Relaxed structures: LiFeP

Films of LiFeP with (100) faces were cut to different thicknesses. Each has the bulk's composition, and bare surfaces. The in-plane lattice was held at the bulk's, and all atoms relaxed.

LiFeP (P4/nmm), relaxed in PBEsol (GPAW):
{"group": "P4/nmm", "origin": 2, "cell": {"a": 3.66, "c": 5.866}, "sites": [["Fe", "2a", 0.25, 0.75, 0], ["Li", "2c", 0.25, 0.25, 0.6535], ["P", "2c", 0.25, 0.25, 0.208]]}

LiFeP (P4/nmm), relaxed in PBE (CP2K):
{"group": "P4/nmm", "origin": 2, "cell": {"a": 3.694, "c": 5.88}, "sites": [["Fe", "2a", 0.25, 0.75, 0], ["Li", "2c", 0.25, 0.25, 0.6528], ["P", "2c", 0.25, 0.25, 0.2088]]}

The (100) surface of LiFeP (P4/nmm), 3.6 Å film, relaxed in PBEsol (GPAW) (doubtful):
6
Lattice="3.6602 0 0 0 5.8669 0 0 0 14.8247" pbc="T T F"
Li 0 3.813 6.436
Fe 1.83 0.168 6.579
P 0 1.267 6.643
P 1.83 4.6 8.182
Fe 0 5.699 8.246
Li 1.83 2.054 8.389

The (100) surface of LiFeP (P4/nmm), 3.6 Å film, relaxed in PBE (CP2K) (doubtful):
6
Lattice="3.6946 0 0 0 5.879 0 0 0 14.8247" pbc="T T F"
Li 0 3.811 6.453
Fe 1.847 0.154 6.573
P 0 1.265 6.606
P 1.847 4.614 8.218
Fe 0 5.725 8.251
Li 1.847 2.068 8.372

The (100) surface of LiFeP (P4/nmm), 5.5 Å film, relaxed in PBEsol (GPAW) (doubtful):
9
Lattice="3.6602 0 0 0 5.8669 0 0 0 16.6495" pbc="T T F"
P 0 1.182 6.462
Li 0 3.792 6.506
Fe 1.83 0.089 6.599
Fe 0 0.014 8.325
Li 1.83 2.048 8.325
P 1.83 4.605 8.325
Fe 1.83 0.089 10.051
Li 0 3.792 10.143
P 0 1.182 10.188

The (100) surface of LiFeP (P4/nmm), 5.5 Å film, relaxed in PBE (CP2K) (doubtful):
9
Lattice="3.6946 0 0 0 5.879 0 0 0 16.6495" pbc="T T F"
P 0 1.189 6.439
Li 0 3.791 6.487
Fe 1.847 0.088 6.579
Fe 0 0.02 8.325
Li 1.847 2.053 8.325
P 1.847 4.616 8.325
Fe 1.847 0.088 10.07
P 0 1.189 10.211
Li 0 3.791 10.162

The (100) surface of LiFeP (P4/nmm), 7.3 Å film, relaxed in PBEsol (GPAW) (doubtful):
12
Lattice="3.6602 0 0 0 5.8669 0 0 0 18.4742" pbc="T T F"
P 0 1.255 6.499
Li 0 3.86 6.471
Fe 1.83 0.169 6.557
Fe 0 0.046 8.327
P 1.83 4.674 8.262
Li 1.83 2.065 8.368
Li 0 3.802 10.106
Fe 1.83 5.821 10.147
P 0 1.193 10.212
Fe 0 5.698 11.917
Li 1.83 2.007 12.003
P 1.83 4.612 11.975

The (100) surface of LiFeP (P4/nmm), 7.3 Å film, relaxed in PBE (CP2K) (doubtful):
12
Lattice="3.6946 0 0 0 5.879 0 0 0 18.4742" pbc="T T F"
Fe 1.847 0.16 6.533
P 0 1.255 6.464
Li 0 3.85 6.46
Fe 0 0.045 8.316
P 1.847 4.675 8.259
Li 1.847 2.068 8.351
Li 0 3.811 10.123
P 0 1.204 10.215
Fe 1.847 5.834 10.158
Fe 0 5.719 11.942
Li 1.847 2.029 12.014
P 1.847 4.624 12.01

The (100) surface of LiFeP (P4/nmm), 9.1 Å film, relaxed in PBEsol (GPAW) (doubtful):
15
Lattice="3.6602 0 0 0 5.8669 0 0 0 20.299" pbc="T T F"
P 0 1.19 6.478
Li 0 3.798 6.482
Fe 1.83 0.103 6.564
Fe 0 0.002 8.315
Li 1.83 2.035 8.346
P 1.83 4.632 8.296
P 0 1.199 10.149
Li 0 3.83 10.149
Fe 1.83 5.841 10.149
Fe 0 0.002 11.984
Li 1.83 2.035 11.953
P 1.83 4.632 12.003
Fe 1.83 0.103 13.735
P 0 1.19 13.821
Li 0 3.798 13.817

The (100) surface of LiFeP (P4/nmm), 9.1 Å film, relaxed in PBE (CP2K) (doubtful):
15
Lattice="3.6946 0 0 0 5.879 0 0 0 20.299" pbc="T T F"
P 0 1.198 6.436
Fe 1.847 0.101 6.529
Li 0 3.796 6.459
Fe 0 0.006 8.295
Li 1.847 2.041 8.327
P 1.847 4.64 8.28
P 0 1.207 10.149
Li 0 3.838 10.149
Fe 1.847 5.855 10.149
Fe 0 0.006 12.004
Li 1.847 2.041 11.972
P 1.847 4.64 12.019
Fe 1.847 0.101 13.77
Li 0 3.796 13.84
P 0 1.198 13.863
